Relaxed structures: CdZnO2

Films of CdZnO2 with (010) faces were cut to different thicknesses. Each has the bulk's composition, and bare surfaces. Indices refer to the conventional cell of the ordered crystal (Pmn21). The in-plane lattice was held at the bulk's, and all atoms relaxed.

The (010) surface of CdZnO2 (Pmn21), 6.1 Å film, relaxed in PBEsol:
8
Lattice="5.3195 0 0 0 3.3767 0 0 0 17.8441" pbc="T T F"
O 4.791 1.688 6.427
Cd 2.836 1.688 6.787
Zn 5.229 1.688 8.26
O 1.828 1.688 8.631
O 4.488 0 9.213
Zn 2.569 0 9.585
Cd 0.177 0 11.057
O 2.132 0 11.417

The (010) surface of CdZnO2 (Pmn21), 12.2 Å film, relaxed in PBEsol:
16
Lattice="5.3195 0 0 0 3.3767 0 0 0 23.9283" pbc="T T F"
O 4.881 1.688 6.459
Cd 2.907 1.688 6.726
Zn 5.256 1.688 8.327
O 1.892 1.688 8.589
O 4.562 0 9.238
Zn 2.595 0 9.447
O 2.087 0 11.307
Cd 5.191 0 11.315
Cd 2.532 1.688 12.613
O 4.746 1.688 12.621
Zn 5.254 1.688 14.481
O 1.903 1.688 14.69
O 4.552 0 15.339
Zn 2.596 0 15.601
Cd 0.247 0 17.202
O 2.221 0 17.469

The (010) surface of CdZnO2 (Pmn21), 18.3 Å film, relaxed in PBEsol:
24
Lattice="5.3195 0 0 0 3.3767 0 0 0 30.0124" pbc="T T F"
O 4.909 1.688 6.46
Cd 2.935 1.688 6.726
Zn 5.281 1.688 8.33
O 1.918 1.688 8.586
O 4.588 0 9.24
Zn 2.62 0 9.443
O 2.106 0 11.301
Cd 5.209 0 11.324
Cd 2.561 1.688 12.596
O 4.773 1.688 12.628
Zn 5.245 1.688 14.517
O 1.91 1.688 14.676
O 4.57 0 15.337
Zn 2.586 0 15.496
O 2.113 0 17.385
Cd 5.221 0 17.417
Cd 2.549 1.688 18.688
O 4.765 1.688 18.711
Zn 5.28 1.688 20.57
O 1.929 1.688 20.772
O 4.578 0 21.426
Zn 2.621 0 21.682
Cd 0.275 0 23.286
O 2.249 0 23.553
